Bi4Sc4Se8TeS3 (Pm)

Bi4Sc4Se8TeS3 was derived from BiSbSe2Te (R-3m; itself made from Sb2Se2Te by substitution) by replacing Sb by As, then replacing 75% of the Te by S in an ordered pattern, then replacing As by Sc.

Method
VASP relaxed the cell in rev-vdW-DF2, with PBE PAW potentials (S, Sc_sv, Se, Te, Bi_d), a 450 eV cutoff, Gaussian smearing of 0.02 eV. That geometry also served for the hybrid HSE06+D3(BJ) (VASP).

Computing times, on virtual CPUs of a shared Intel Xeon server
Method | k-points | One run
rev-vdW-DF2 (VASP) | 5×3×1 | 7.8 min on 2 CPUs
r2SCAN+D3(BJ) (VASP) | 5×3×1 | 5.9 min on 2 CPUs
r2SCAN0 (VASP) | 3×2×1 | 11 min on 12 CPUs
HSE06+D3(BJ) (VASP) | 3×2×1 | 9.5 min on 12 CPUs
One run is the wall time to compute the 20-atom cell from scratch, at fixed geometry with those k-points, plus any analysis of its bands, orbitals and charges, which differs between methods.

Spin-orbit coupling is left out of the properties listed below, though the crystal holds Bi and Te. The formation energy's elemental references include the S8 molecule.

Structure
The crystal is monoclinic (Pm). Its primitive cell in POSCAR format:
Bi4Sc4Se8TeS3
1.0
-1.9947 -3.4549 0
-5.9599 3.441 0.0205
2.0323 -1.1734 -19.2236
Se Sc S Te Bi
8 4 3 1 4
Direct
0.5 0.1509 0.9377
0 0.6272 0.9245
0.5 0.8564 0.0785
0 0.3588 0.0794
0 0.14 0.4147
0.5 0.6403 0.4149
0 0.8619 0.5811
0.5 0.3597 0.5714
0.5 0.9506 0.3476
0 0.4508 0.3476
0.5 0.0666 0.6444
0 0.5337 0.6408
0 0.7553 0.266
0.5 0.2543 0.2656
0 0.2504 0.7283
0.5 0.7511 0.738
0 0.9527 0.8528
0.5 0.4304 0.8369
0 0.054 0.1644
0.5 0.5547 0.1655

Properties
Property | rev-vdW-DF2 | HSE06+D3(BJ)
Band gap (eV) | 0.88 | 1.40
Formation energy (eV/atom) | −1.027 | n/a
Volume per atom (Å³) | 26.38 | n/a

In rev-vdW-DF2 the gap is direct; the valence edge is mainly Se p. r2SCAN0 typically makes a semiconductor's gap 0.7 eV too wide. The hybrid r2SCAN0 in the program VASP disagrees on the band gap, giving 2.13 eV. MN12-L in the program VASP has no result, as it failed a test of convergence.

Stability
At 0 K, the machine-learned potential PET-MAD-S 1.6+D3(BJ) finds no imaginary vibration in a supercell of 80 atoms.